Crystal record: Sr3Ca4Zn (P4/mmm)

The starting structure is a calculated one from the Alexandria database (agm005991500).

How was it computed?
Structure relaxed by r2SCAN in a DFT program. Also run on that structure: the hybrid HSE06. Relaxed separately: PBEsol and the machine-learned potential PET-MAD-S 1.6.

Computing times, on virtual CPUs of a shared AMD EPYC server
Method | k-points | One run
r2SCAN | 10×10×2 | 98 s on 1 CPU
PBEsol | 10×10×2 | 57 s on 1 CPU
r2SCAN+D3(BJ) | 10×10×2 | 55 s on 1 CPU
HSE06 | 10×10×2 | 94 s on 8 CPUs
PET-MAD-S 1.6 | n/a | under 1 s on 1 CPU
One run is the wall time to compute the 8-atom cell from scratch, at fixed geometry with those k-points, plus any analysis of its bands, orbitals and charges, which differs between methods.

HSE06 tends to make a metal's bands too wide and its moments too large, so a GGA is often nearer to measurement. The density of states is a broadened average over interpolated bands, and can be 20% or more from the value at the Fermi level itself.

Where are the atoms?
The crystal is tetragonal, P4/mmm (No. 123), with a = 3.936 Å, c = 21.975 Å. Its sites are Ca 2h (1/2, 1/2, 0.1397), 2h (1/2, 1/2, 0.4221); Zn 1b (0, 0, 1/2); Sr 1a (0, 0, 0), 2g (0, 0, 0.2799).

What does the calculation predict?
Property | r2SCAN | HSE06 | PBEsol | PET-MAD-S 1.6
Formation energy (eV/atom) | −0.025 | n/a | −0.024 | −0.026
Volume per atom (Å³) | 42.56 | n/a | 39.84 | 42.29
Bulk modulus (GPa) | n/a | n/a | 18 | 16
Density of states at E_F (states/eV per atom) | 1.15 | 0.97 | 1.15 | n/a
Shear modulus (GPa) | n/a | n/a | 9 | 11
Debye temperature from elasticity (K) | n/a | n/a | 186 | 201
Highest phonon at Γ (cm⁻¹) | n/a | n/a | 178 | 164

It has no band gap in r2SCAN. It has none in HSE06 either.

What is known of its stability?
At 0 K, PBEsol finds no imaginary vibration at the zone centre.